Cu3Ag (Pmmn)

This crystal was modelled from Cu3Sn (Pmmn) by replacing Sn by Ag.

VASP relaxed the cell in r2SCAN, with PBE PAW potentials (Cu, Ag), a 500 eV cutoff, Gaussian smearing of 0.1 eV. A copy was also relaxed with the machine-learned potential PET-OMat-S.

Computing times, on virtual CPUs of a shared Intel Xeon server
Method | k-points | One run
r2SCAN (VASP) | 9×7×8 | not given
r2SCAN (GPAW) | 9×7×8 | 4.3 min on 8 CPUs
MS-PBEl (VASP) | 9×7×8 | not given
PET-OMat-S | n/a | under 1 s on 1 CPU
One run is the wall time to compute the 8-atom cell from scratch, at fixed geometry with those k-points, plus any analysis of its bands, orbitals and charges, which differs between methods.

The density of states is a broadened average over interpolated bands, and can be 20% or more from the value at the Fermi level itself.

The crystal is orthorhombic (Pmmn). Its primitive cell in POSCAR format:
Cu3Ag
1.0
4.2801 0 0
0 5.264 0
0 0 4.6127
Cu Ag
6 2
Direct
0.5 0.5 0.187
0 0 0.813
0.5 0.7499 0.6563
0 0.7501 0.3437
0.5 0.2501 0.6563
0 0.2499 0.3437
0.5 0 0.1537
0 0.5 0.8463

At 0 K, PET-OMat-S finds no imaginary vibration in a supercell of 64 atoms. In r2SCAN it is unstable against its elements.

Property | r2SCAN | PET-OMat-S
Formation energy (eV/atom) | 0.098 | 0.082
Volume per atom (Å³) | 12.99 | 13.34
Bulk modulus (GPa) | n/a | 124
Density of states at E_F (states/eV per atom) | 0.32 | n/a

It has no band gap in r2SCAN, and the states at the Fermi level are mainly Cu d and Cu p.